Crystal record: BaSr2GaO (P4/mmm)

This crystal was derived from BaSr2InO (P4/mmm) by replacing In by Ga.

How was it computed?
The geometry is from r2SCAN (our DFT code, 500 eV cutoff) under symmetry constraints. Values from the hybrid HSE06 (our DFT code) follow a separate relaxation.

Computing times, on virtual CPUs of a shared AMD EPYC server
Method | k-points | One run
r2SCAN (our DFT code) | 8×8×7 | 53 s on 1 CPU
r2SCAN (VASP) | 8×8×7 | not given
revTPSS (VASP) | 8×8×7 | not given
HSE06 (our DFT code) | 7×7×6 | 34 s on 4 CPUs
One run is the wall time to compute the 5-atom cell from scratch, at fixed geometry with those k-points, plus any analysis of its bands, orbitals and charges, which differs between methods.

A machine-learned potential finds that this structure, once disturbed, distorts and gains at least 11 meV per atom. The plasma energy is the unscreened one, from the bands' slopes on the Fermi surface, which was sampled on a fine grid of its own, and not on the k-mesh. It is not the plasmon's energy, which is shifted by transitions between bands. Among metals that have been measured, Drude fits to optical data mostly come within 10% of such values for simple and noble metals. They are up to about 40% lower for transition metals and their compounds, and lower still for strongly correlated ones. The mean over directions is a root mean square. The product ρλ of resistivity and mean free path follows from the Fermi surface alone, which was sampled on a fine grid of its own, and not on the k-mesh. It assumes one mean free path λ for all electrons, and gives neither ρ nor λ by itself. The smaller it is, the less resistivity a thin film's or wire's surfaces add. As a guide to real films it is rough: among metals that have been measured, fits to resistivity against thickness match it for some, and are larger for most, at times tenfold. The mean over directions is a harmonic one, and can be far from the value in any one direction: here the values in the basal plane and along c differ by a factor of up to 1.6. HSE06 tends to make a metal's bands too wide and its moments too large, so a GGA is often nearer to measurement.

Where are the atoms?
The crystal is tetragonal, P4/mmm (No. 123), with a = 5.116 Å, c = 5.449 Å. Its sites are O 1b (0, 0, 1/2); Sr 2e (0, 1/2, 1/2); Ga 1c (1/2, 1/2, 0); Ba 1a (0, 0, 0).

What does the calculation predict?
Formation energy (eV/atom): r2SCAN gives −1.328, HSE06 gives −1.199
Volume per atom (Å³): r2SCAN gives 28.52, HSE06 gives 28.75
Drude plasma energy (mean over directions), in eV: r2SCAN gives 2.89
Resistivity times mean free path, ρλ (mean over directions), in 10⁻¹⁶ Ω m²: r2SCAN gives 22.2

It has no band gap in r2SCAN. It has none in HSE06 either.

What is known of its stability?
At 0 K, PBEsol in our DFT code finds no imaginary vibration at the zone centre, though the machine-learned potential SevenNet-0 finds a vibration that is very soft or unstable.